Relaxed structures: LaRuC2

The crystal structure of LaRuC2 was changed from Cmcm to P41 or Amm2. The composition was held, and the atoms and the lattice relaxed within each structure's symmetry.

LaRuC2 (P41), relaxed in PBEsol (VASP):
{"group": "P4_1", "cell": {"a": 3.927, "c": 15.144}, "sites": [["C", "4a", 0.1391, 0.644, 0.1421], ["C", "4a", 0.3445, 0.3453, 0.4679], ["La", "4a", 0.1452, 0.147, 0.9998], ["Ru", "4a", 0.3551, 0.356, 0.6004]]}

LaRuC2 (Amm2), relaxed in r2SCAN (VASP):
{"group": "Amm2", "cell": {"a": 4.092, "b": 4.749, "c": 6.265}, "sites": [["C", "4e", 0.5, 0.1457, 0.2962], ["La", "2a", 0, 0, 0], ["Ru", "2b", 0.5, 0, 0.6182]]}
